Crystal record: TiNbAgAl5 (P4/mmm)

This crystal was built from TiNbCuAl5 (P4/mmm; itself made from Ti3Al5 by substitution) by replacing Cu by Ag.

Method
Structure relaxed by r2SCAN in our DFT code. Also run on that structure: the hybrid HSE06 (our DFT code). Relaxed separately: PBEsol (our DFT code) and the machine-learned potential PET-OMat-S.

Computing times, on virtual CPUs of a shared Intel Xeon server
Method | k-points | One run
r2SCAN (our DFT code) | 9×9×4 | 41 s on 1 CPU
r2SCAN (GPAW) | 9×9×4 | not given
PBEsol (our DFT code) | 9×9×4 | 34 s on 1 CPU
r2SCAN+rVV10 (our DFT code) | 9×9×4 | 30 s on 1 CPU
HSE06 (our DFT code) | 7×7×3 | 55 s on 2 CPUs
HISS (our DFT code) | 7×7×3 | 78 s on 2 CPUs
PET-OMat-S | n/a | under 1 s on 1 CPU
One run is the wall time to compute the 8-atom cell from scratch, at fixed geometry with those k-points, plus any analysis of its bands, orbitals and charges, which differs between methods.

HSE06 tends to make a metal's bands too wide and its moments too large, so a GGA is often nearer to measurement. The density of states is a broadened average over interpolated bands, and can be 20% or more from the value at the Fermi level itself.

Structure
The crystal is tetragonal (P4/mmm). Its primitive cell in extended XYZ format, in Å:
8
Lattice="3.865 0 0 0 3.865 0 0 0 8.691" pbc="T T T"
Al 0 1.932 2.173
Al 0 1.932 6.518
Al 1.932 0 2.173
Al 1.932 0 6.518
Al 0 0 0
Ti 0 0 4.345
Ag 1.932 1.932 4.345
Nb 1.932 1.932 0

Properties
Property | r2SCAN | HSE06 | PBEsol | PET-OMat-S
Formation energy (eV/atom) | −0.230 | n/a | −0.219 | −0.223
Volume per atom (Å³) | 16.23 | n/a | 16.06 | 16.47
Bulk modulus (GPa) | n/a | n/a | 121 | 112
Density of states at E_F (states/eV per atom) | 0.70 | 0.50 | 0.77 | n/a
Shear modulus (GPa) | n/a | n/a | 65 | 66
Debye temperature from elasticity (K) | n/a | n/a | 475 | 480
Highest phonon at Γ (cm⁻¹) | n/a | n/a | 332 | 326

It has no band gap in r2SCAN. It has none in HSE06 or HISS either.

Stability
At 0 K, PBEsol finds an imaginary vibration in a supercell of 256 atoms, which may only come from too few k-points.